Crystal record: LiPt6Zn (P4/mmm)

The starting structure is that of Pt3Zn (Pm-3m), with half of the Zn replaced by Li in one ordered arrangement.

Quantum ESPRESSO relaxed the cell in PBEsol, with GBRV 1.5 ultrasoft PBEsol pseudopotentials, cutoffs of 45 Ry for the orbitals and 360 Ry for the density, and Gaussian smearing of 0.1 eV. A copy was also relaxed with the machine-learned potential PET-OMAD-S and r2SCAN (our DFT code).

Computing times, on virtual CPUs of a shared Intel Xeon (Granite Rapids) server
Method | k-points | One run
PBEsol (Quantum ESPRESSO) | 10×10×5 | 2 min on 8 CPUs
r2SCAN (our DFT code) | 10×10×5 | not given
PET-OMAD-S | n/a | under 1 s on 1 CPU
One run is the wall time to compute the 8-atom cell from scratch, at fixed geometry with those k-points, plus any analysis of its bands, orbitals and charges, which differs between methods.

The density of states is a broadened average over interpolated bands, and can be 20% or more from the value at the Fermi level itself. The k-mesh alone can make changes of about 3% in the density of states, so its trend here is hardly resolved.

Property | PBEsol | PET-OMAD-S | r2SCAN
Formation energy (eV/atom) | −0.349 | −0.355 | −0.403
Volume per atom (Å³) | 14.25 | 14.24 | 14.53
Bulk modulus (GPa) | n/a | 202 | n/a
Density of states at E_F (states/eV per atom) | 0.69 | n/a | 0.67

It has no band gap in PBEsol, and the states at the Fermi level are mainly Pt d.

At 0 K, PET-OMAD-S finds no imaginary vibration in a supercell of 32 atoms.

data_LiPt6Zn
_symmetry_space_group_name_H-M 'P4/mmm'
_symmetry_Int_Tables_number 123
_cell_length_a 3.849
_cell_length_b 3.849
_cell_length_c 7.693
_cell_angle_alpha 90
_cell_angle_beta 90
_cell_angle_gamma 90
loop_
_atom_site_label
_atom_site_fract_x
_atom_site_fract_y
_atom_site_fract_z
Li1 0 0 0.5
Zn1 0 0 0
Pt1 0 0.5 0.2522
Pt2 0.5 0.5 0
Pt3 0.5 0.5 0.5